Orthorhombic Zr6CN5 from first principles

The starting structure is that of ZrN (Fm-3m), with 1/6 of the N replaced by C in one ordered arrangement.

Method
Quantum ESPRESSO relaxed the cell in PBEsol, with GBRV 1.5 ultrasoft PBEsol pseudopotentials, cutoffs of 40 Ry for the orbitals and 320 Ry for the density, and Gaussian smearing of 0.1 eV. A copy was also relaxed with the machine-learned potential MACE-MPA-0.

Computing times, on virtual CPUs of a shared server
Method | k-points | One run
PBEsol (Quantum ESPRESSO) | 8×8×7 | 1.8 min on 8 CPUs
MACE-MPA-0 | n/a | under 1 s on 1 CPU
One run is the wall time to compute the 12-atom cell from scratch, at fixed geometry with those k-points, plus any analysis of its bands, orbitals and charges, which differs between methods.

The density of states is a broadened average over interpolated bands, and can be 20% or more from the value at the Fermi level itself. The formation energy's elemental references include diamond-cubic C.

Structure
The crystal is orthorhombic (Cmmm). Its primitive cell in extended XYZ format, in Å:
12
Lattice="2.2811 -6.8628 0 2.2811 6.8628 0 0 0 4.5765" pbc="T T T"
C 0 0 0
N 2.281 -2.296 0
N 2.281 2.296 0
N 2.281 4.552 2.288
N 2.281 0 2.288
N 2.281 -4.552 2.288
Zr 0 0 2.288
Zr 2.281 2.267 2.288
Zr 2.281 -2.267 2.288
Zr 2.281 0 0
Zr 2.281 -4.593 0
Zr 2.281 4.593 0

Properties
Property | PBEsol | MACE-MPA-0
Formation energy (eV/atom) | −1.823 | −1.643
Volume per atom (Å³) | 11.94 | 12.34
Bulk modulus (GPa) | n/a | 246
Density of states within 0.4 eV of E_F (states/eV per atom) | 0.29 | n/a

It has no band gap in PBEsol, and the states at the Fermi level are mainly Zr d.

Stability
At 0 K, MACE-MPA-0 finds no imaginary vibration in a supercell of 24 atoms.